Relaxed structures: CaCdCl4

In a sheet of CaCdCl4, every Cd atom was replaced by Zn or Hg. Each began in the structure of CaCdCl4, and the atoms and the in-plane lattice relaxed within its symmetry.

A sheet of CaCdCl4, relaxed in PBE (ABINIT):
6
Lattice="6.9271 0 0 0 4.0306 0 0 0 15.8807" pbc="T T F"
Cl 2.257 0 6.512
Cl 5.84 2.015 6.518
Cd 0 0 7.94
Ca 3.464 2.015 7.94
Cl 4.671 0 9.369
Cl 1.087 2.015 9.363

A sheet of CaZnCl4, relaxed in PBE (ABINIT):
6
Lattice="6.6679 0 0 0 3.8595 0 0 0 15.7738" pbc="T T F"
Cl 2.032 0 6.479
Cl 5.706 1.93 6.495
Zn 0 0 7.887
Ca 3.334 1.93 7.887
Cl 4.636 0 9.295
Cl 0.962 1.93 9.279

A sheet of CaHgCl4, unstable to distortion according to a learned potential, relaxed in PBE (ABINIT):
6
Lattice="6.9912 0 0 0 4.0772 0 0 0 15.9223" pbc="T T F"
Cl 2.338 0 6.522
Cl 5.873 2.039 6.524
Hg 0 0 7.961
Ca 3.496 2.039 7.961
Cl 4.654 0 9.4
Cl 1.118 2.039 9.398

A sheet of CaZnCl4, held on the lattice of CaCdCl4, relaxed in PBE (ABINIT):
6
Lattice="6.9277 0 0 0 4.0302 0 0 0 15.8807" pbc="T T F"
Cl 2.084 0 6.622
Cl 5.911 2.015 6.609
Zn 0 0 7.94
Ca 3.464 2.015 7.94
Cl 4.844 0 9.259
Cl 1.017 2.015 9.272
